Relaxed structures: Ga2Te5

In Ga2Te5, every Te atom was replaced by S or Se. Each began in the structure of Ga2Te5, and the atoms and the lattice relaxed within its symmetry.

Ga2Te5 (I4/m), relaxed in r2SCAN (VASP):
{"group": "I4/m", "cell": {"a": 8.147, "c": 6.919}, "sites": [["Ga", "4d", 0, 0.5, 0.25], ["Te", "2a", 0, 0, 0], ["Te", "8h", 0.1715, 0.6773, 0.5]]}

Ga2S5 (I4/m), unstable to distortion according to a learned potential, relaxed in r2SCAN (VASP) (doubtful: two programs disagree under PBEsol):
{"group": "I4/m", "cell": {"a": 6.93, "c": 6.192}, "sites": [["Ga", "4d", 0, 0.5, 0.25], ["S", "2a", 0, 0, 0], ["S", "8h", 0.1585, 0.3125, 0]]}
